Relaxed structures: Ti5VAlC3

One point defect at a time was put into Ti5VAlC3: Al-on-V antisite; Ti-on-V antisite; V interstitial. The perfect cell has 40 atoms. Its lattice was held, and the atoms relaxed.

Ti5VAlC3 (R3m), spin-polarized, relaxed in r2SCAN (doubtful):
{"group": "R3m", "cell": {"a": 3.032, "c": 49.203}, "sites": [["Al", "3a", 0, 0, 0.5958], ["C", "3a", 0, 0, 0.1409], ["C", "3a", 0, 0, 0.8603], ["C", "3a", 0, 0, 0.9989], ["Ti", "3a", 0, 0, 0.2158], ["Ti", "3a", 0, 0, 0.3091], ["Ti", "3a", 0, 0, 0.5004], ["Ti", "3a", 0, 0, 0.6902], ["Ti", "3a", 0, 0, 0.7847], ["V", "3a", 0, 0, 0.4038]]}

A neutral Al-on-V antisite in Ti5VAlC3 (R3m), 40-atom cell, spin-polarized, relaxed in PBEsol:
{"group": "R3m", "cell": {"a": 6.009, "c": 48.443}, "sites": [["Al", "3a", 0, 0, 0.096], ["Al", "3a", 0, 0, 0.9041], ["Al", "9b", 0.0005, 0.5002, 0.096], ["C", "3a", 0, 0, 0.36], ["C", "3a", 0, 0, 0.5], ["C", "3a", 0, 0, 0.6401], ["C", "9b", 0, 0.5, 0.36], ["C", "9b", 0.0005, 0.5003, 0.4995], ["C", "9b", 0.0008, 0.5004, 0.6405], ["Ti", "3a", 0, 0, 0.1902], ["Ti", "3a", 0, 0, 0.2845], ["Ti", "3a", 0, 0, 0.7157], ["Ti", "3a", 0, 0, 0.8097], ["Ti", "3a", 0, 0, 0.9999], ["Ti", "9b", 0.0001, 0.5, 0.7157], ["Ti", "9b", 0.1667, 0.3334, 0.5246], ["Ti", "9b", 0.1668, 0.3336, 0.6171], ["Ti", "9b", 0.167, 0.334, 0.3333], ["Ti", "9b", 0.1676, 0.3353, 0.1428], ["V", "9b", 0.0471, 0.5235, 0.9038]]}

A neutral Al-on-V antisite in Ti5VAlC3 (R3m), 40-atom cell, spin-polarized, relaxed in r2SCAN (doubtful):
{"group": "R3m", "cell": {"a": 6.064, "c": 49.203}, "sites": [["Al", "3a", 0, 0, 0.0959], ["Al", "3a", 0, 0, 0.9041], ["Al", "9b", 0.0009, 0.5005, 0.0958], ["C", "3a", 0, 0, 0.3602], ["C", "3a", 0, 0, 0.4996], ["C", "3a", 0, 0, 0.6405], ["C", "9b", 0, 0.5, 0.3602], ["C", "9b", 0.0006, 0.5003, 0.4989], ["C", "9b", 0.001, 0.5005, 0.641], ["Ti", "3a", 0, 0, 0.0002], ["Ti", "3a", 0, 0, 0.1894], ["Ti", "3a", 0, 0, 0.2853], ["Ti", "3a", 0, 0, 0.7157], ["Ti", "3a", 0, 0, 0.8093], ["Ti", "9b", 0.1667, 0.3333, 0.049], ["Ti", "9b", 0.1671, 0.3342, 0.3337], ["Ti", "9b", 0.1671, 0.3342, 0.5239], ["Ti", "9b", 0.1672, 0.3344, 0.6178], ["Ti", "9b", 0.1677, 0.3354, 0.1425], ["V", "9b", 0.0509, 0.5255, 0.9038]]}

A neutral Ti-on-V antisite in Ti5VAlC3 (R3m), 40-atom cell, spin-polarized, relaxed in PBEsol:
{"group": "R3m", "cell": {"a": 6.009, "c": 48.443}, "sites": [["Al", "3a", 0, 0, 0.0958], ["Al", "9b", 0.167, 0.334, 0.4293], ["C", "3a", 0, 0, 0.3602], ["C", "3a", 0, 0, 0.4988], ["C", "3a", 0, 0, 0.6411], ["C", "9b", 0.1668, 0.3335, 0.6934], ["C", "9b", 0.1675, 0.3351, 0.8328], ["C", "9b", 0.1676, 0.3353, 0.9738], ["Ti", "3a", 0, 0, 0.0001], ["Ti", "3a", 0, 0, 0.1921], ["Ti", "3a", 0, 0, 0.2831], ["Ti", "3a", 0, 0, 0.7157], ["Ti", "3a", 0, 0, 0.8094], ["Ti", "3a", 0, 0, 0.9039], ["Ti", "9b", 0.0013, 0.5006, 0.0001], ["Ti", "9b", 0.002, 0.501, 0.8092], ["Ti", "9b", 0.0022, 0.5011, 0.2844], ["Ti", "9b", 0.0028, 0.5014, 0.1906], ["Ti", "9b", 0.1667, 0.3334, 0.0491], ["V", "9b", 0.1885, 0.3769, 0.2372]]}

A neutral Ti-on-V antisite in Ti5VAlC3 (R3m), 40-atom cell, spin-polarized, relaxed in r2SCAN (doubtful):
{"group": "R3m", "cell": {"a": 6.064, "c": 49.203}, "sites": [["Al", "3a", 0, 0, 0.0957], ["Al", "9b", 0.167, 0.3339, 0.4291], ["C", "3a", 0, 0, 0.3605], ["C", "3a", 0, 0, 0.4982], ["C", "3a", 0, 0, 0.6416], ["C", "9b", 0.1667, 0.3335, 0.6938], ["C", "9b", 0.1673, 0.3345, 0.8321], ["C", "9b", 0.1673, 0.3346, 0.9743], ["Ti", "3a", 0, 0, 0.0005], ["Ti", "3a", 0, 0, 0.1908], ["Ti", "3a", 0, 0, 0.2843], ["Ti", "3a", 0, 0, 0.7158], ["Ti", "3a", 0, 0, 0.809], ["Ti", "3a", 0, 0, 0.9036], ["Ti", "9b", 0.0001, 0.5001, 0.7158], ["Ti", "9b", 0.0006, 0.5003, 0.0006], ["Ti", "9b", 0.0015, 0.5007, 0.8089], ["Ti", "9b", 0.0019, 0.501, 0.1898], ["Ti", "9b", 0.0023, 0.5011, 0.2853], ["V", "9b", 0.1825, 0.365, 0.237]]}

A neutral V interstitial in Ti5VAlC3 (R3m), 40-atom cell, spin-polarized, relaxed in PBEsol:
41
Lattice="3.0043 5.2036 0 3.0043 -5.2036 0 -3.0043 1.7345 -16.1475" pbc="T T T"
C -0.033 1.705 -16.133
C 3.004 1.722 -16.11
Ti -0.036 -0.043 -14.975
Ti 0.027 5.158 -14.957
Ti -1.506 2.617 -14.924
Ti 1.489 2.553 -14.93
V -0.112 -1.655 -12.731
V 1.495 0.111 -12.735
V -1.496 0.798 -12.731
V 0.091 3.519 -12.727
Ti 1.497 -2.605 -10.508
Ti -0.027 -0.045 -10.473
Ti 3.021 -0.047 -10.471
Ti 1.496 2.542 -10.487
C -0.01 1.703 -9.366
C 3.003 1.703 -9.369
C 1.498 -0.899 -9.346
C 1.497 4.282 -9.343
Ti 1.498 0.835 -8.079
Ti -0.012 3.429 -8.077
Ti 3.006 3.428 -8.084
Ti 1.496 6.045 -8.085
C 1.493 -2.633 -6.785
C -0.005 -0.022 -6.814
C 2.978 -0.039 -6.801
C 1.52 2.556 -6.793
Ti 1.499 4.313 -5.755
Ti 1.455 -0.894 -5.671
Ti 0.005 1.709 -5.683
Ti 3.032 1.664 -5.669
Al 1.649 -2.659 -3.425
Al 3.125 -0.809 -3.415
V 5.184 0.295 -3.401
Al 1.432 0.94 -3.432
Al 2.33 3.167 -3.418
Ti 3.009 -3.497 -1.17
Ti 1.445 -0.882 -1.18
Ti 3.032 1.656 -1.186
Ti 4.505 -0.875 -1.086
C 1.522 2.563 -0.018
C 4.495 2.557 -0.029
